Computed properties of LaYIr2As2 (Pmm2)

LaYIr2As2 was modelled from LaIrAs (I41md) by making a 2 + 2 superlattice of La and Y (001) planes.

VASP relaxed the cell in r2SCAN, with PBE PAW potentials (As, Y_sv, La, Ir), a 450 eV cutoff, Gaussian smearing of 0.1 eV. A copy was also relaxed with PBEsol (VASP) and the machine-learned potential PET-MAD-S 1.6.

Computing times, on virtual CPUs of a shared Intel Xeon server
Method | k-points | One run
r2SCAN (VASP) | 8×8×2 | 3.1 min on 8 CPUs
PBEsol (VASP) | 8×8×2 | 3.2 min on 4 CPUs
MS0 (VASP) | 8×8×2 | 4.5 min on 8 CPUs
PET-MAD-S 1.6 | n/a | under 1 s on 1 CPU
One run is the wall time to compute the 12-atom cell from scratch, at fixed geometry with those k-points, plus any analysis of its bands, orbitals and charges, which differs between methods.

The density of states is a broadened average over interpolated bands, and can be 20% or more from the value at the Fermi level itself.

The crystal is orthorhombic (Pmm2). Its primitive cell in JSON:
{"lattice_angstrom": [[4.1264, 0.0, 0.0], [0.0, 4.1137, 0.0], [0.0, 0.0, 14.9733]], "species": ["As", "As", "As", "As", "Y", "Y", "La", "La", "Ir", "Ir", "Ir", "Ir"], "fractional": [[0.0, 0.0, 0.416], [0.5, 0.5, 0.9263], [0.5, 0.0, 0.1701], [0.0, 0.5, 0.6728], [0.0, 0.0, 0.0013], [0.0, 0.5, 0.2485], [0.5, 0.5, 0.5008], [0.5, 0.0, 0.753], [0.5, 0.5, 0.0871], [0.0, 0.0, 0.5808], [0.5, 0.0, 0.3299], [0.0, 0.5, 0.8397]]}

Property | Method and value
Formation energy (eV/atom) | r2SCAN gives −1.157, PBEsol gives −0.985, PET-MAD-S 1.6 gives −1.113
Volume per atom (Å³) | r2SCAN gives 21.18, PBEsol gives 20.69, PET-MAD-S 1.6 gives 21.17
Bulk modulus (GPa) | PET-MAD-S 1.6 gives 127
Density of states within 0.4 eV of E_F (states/eV per atom) | r2SCAN gives 0.54, PBEsol gives 0.57

It has no band gap in r2SCAN.

At 0 K, PET-MAD-S 1.6 finds a vibration that is very soft or unstable.